Relaxed structures: PbSn4Se5

In PbSn4Se5, every Se atom was replaced by S or Te. Each began in the structure of PbSn4Se5, and the atoms and the lattice relaxed within its symmetry.

PbSn4S5 (I4/mmm), unstable to distortion according to a learned potential, relaxed in optB88-vdW (CP2K):
{"group": "I4/mmm", "cell": {"a": 4.205, "c": 29.727}, "sites": [["Pb", "2a", 0, 0, 0], ["S", "2b", 0, 0, 0.5], ["S", "4e", 0, 0, 0.102], ["S", "4e", 0, 0, 0.3008], ["Sn", "4e", 0, 0, 0.1999], ["Sn", "4e", 0, 0, 0.3991]]}

PbSn4Te5 (I4/mmm), relaxed in optB88-vdW (CP2K):
{"group": "I4/mmm", "cell": {"a": 4.619, "c": 32.664}, "sites": [["Pb", "2a", 0, 0, 0], ["Sn", "4e", 0, 0, 0.2003], ["Sn", "4e", 0, 0, 0.3996], ["Te", "2b", 0, 0, 0.5], ["Te", "4e", 0, 0, 0.1012], ["Te", "4e", 0, 0, 0.3002]]}

PbSn4S5 (I4/mmm), held on the lattice of PbSn4Se5, relaxed in optB88-vdW (CP2K):
{"group": "I4/mmm", "cell": {"a": 4.355, "c": 30.797}, "sites": [["Pb", "2a", 0, 0, 0], ["S", "2b", 0, 0, 0.5], ["S", "4e", 0, 0, 0.1038], ["S", "4e", 0, 0, 0.3066], ["Sn", "4e", 0, 0, 0.1946], ["Sn", "4e", 0, 0, 0.3975]]}
